Relaxed structures from a DFT study of InAs (F-43m) with Sn on 1.56% of the In sites (2.8×10²⁰ cm⁻³); periodic array of neutral dopants, at the undoped r2SCAN+rVV10 lattice

They can include metastable forms, forms that only their symmetry keeps from distorting, and reference structures, such as a clean host or a free molecule. Many lattices were held, and may come from another functional.

A doped cell (64 As, 63 In and 1 Sn atoms), relaxed in r2SCAN on the undoped crystal's lattice:
128
Lattice="0 12.1647 12.1647 12.1647 0 12.1647 12.1647 12.1647 0" pbc="T T T"
Sn 0 0 0
In 6.082 6.082 -0.001
As 1.525 1.525 1.525
As 4.56 4.56 1.523
As 7.605 7.605 1.523
As 10.64 10.64 1.525
As 4.56 1.523 4.56
As 1.523 4.56 4.56
As 7.603 4.562 4.562
As 4.562 7.603 4.562
As 10.641 7.605 4.56
As 7.605 10.641 4.56
As 13.685 10.644 4.572
As 10.644 13.685 4.572
In 6.082 -0.001 6.082
In -0.001 6.082 6.082
In 6.082 6.082 6.082
In 12.166 6.082 6.082
In 9.124 9.124 6.085
In 6.082 12.166 6.082
In 12.165 12.165 6.093
In 15.205 15.205 6.085
As 7.605 1.523 7.605
As 4.562 4.562 7.603
As 10.641 4.56 7.605
As 1.523 7.605 7.605
As 7.603 7.603 7.603
As 13.684 7.603 7.603
As 4.56 10.641 7.605
As 10.643 10.643 7.605
As 16.726 10.646 7.603
As 7.603 13.684 7.603
As 13.686 13.686 7.605
As 10.646 16.726 7.603
In 9.124 6.085 9.124
In 6.085 9.124 9.124
In 12.166 9.125 9.125
In 9.125 12.166 9.125
In 15.204 12.163 9.125
In 12.163 15.204 9.125
In 18.244 15.205 9.124
In 15.205 18.244 9.124
As 10.64 1.525 10.64
As 7.605 4.56 10.641
As 13.685 4.572 10.644
As 4.56 7.605 10.641
As 10.643 7.605 10.643
As 16.726 7.603 10.646
As 1.525 10.64 10.64
As 7.605 10.643 10.643
As 13.685 10.645 10.645
As 19.758 10.644 10.644
As 4.572 13.685 10.644
As 10.645 13.685 10.645
As 16.724 13.686 10.643
As 7.603 16.726 10.646
As 13.686 16.724 10.643
As 10.644 19.758 10.644
In 6.082 6.082 12.166
In 12.165 6.093 12.165
In 9.125 9.125 12.166
In 15.204 9.125 12.163
In 6.093 12.165 12.165
In 12.165 12.165 12.165
In 18.236 12.165 12.165
In 9.125 15.204 12.163
In 15.204 15.204 12.166
In 21.275 15.219 12.188
In 12.165 18.236 12.165
In 15.219 21.275 12.188
As 10.644 4.572 13.685
As 7.603 7.603 13.684
As 13.686 7.605 13.686
As 4.572 10.644 13.685
As 10.645 10.645 13.685
As 16.724 10.643 13.686
As 7.605 13.686 13.686
As 13.685 13.685 13.685
As 19.758 13.685 13.685
As 10.643 16.724 13.686
As 16.726 16.726 13.684
As 13.685 19.758 13.685
In 15.205 6.085 15.205
In 12.163 9.125 15.204
In 18.244 9.124 15.205
In 9.125 12.163 15.204
In 15.204 12.166 15.204
In 21.275 12.188 15.219
In 6.085 15.205 15.205
In 12.166 15.204 15.204
In 18.241 15.211 15.211
In 24.306 15.219 15.219
In 9.124 18.244 15.205
In 15.211 18.241 15.211
In 21.283 18.253 15.211
In 12.188 21.275 15.219
In 18.253 21.283 15.211
In 15.219 24.306 15.219
As 10.646 7.603 16.726
As 7.603 10.646 16.726
As 13.686 10.643 16.724
As 10.643 13.686 16.724
As 16.726 13.684 16.726
As 13.684 16.726 16.726
As 19.767 16.727 16.727
As 16.727 19.767 16.727
In 15.205 9.124 18.244
In 12.165 12.165 18.236
In 9.124 15.205 18.244
In 15.211 15.211 18.241
In 18.247 18.247 18.247
In 21.283 21.283 18.241
In 21.283 15.211 18.253
In 15.211 21.283 18.253
As 10.644 10.644 19.758
As 13.685 13.685 19.758
As 16.727 16.727 19.767
As 19.767 19.767 19.767
In 15.219 12.188 21.275
In 12.188 15.219 21.275
In 18.253 15.211 21.283
In 21.283 18.241 21.283
In 15.211 18.253 21.283
In 18.241 21.283 21.283
In 24.306 21.275 21.275
In 21.275 24.306 21.275
In 15.219 15.219 24.306
In 21.275 21.275 24.306
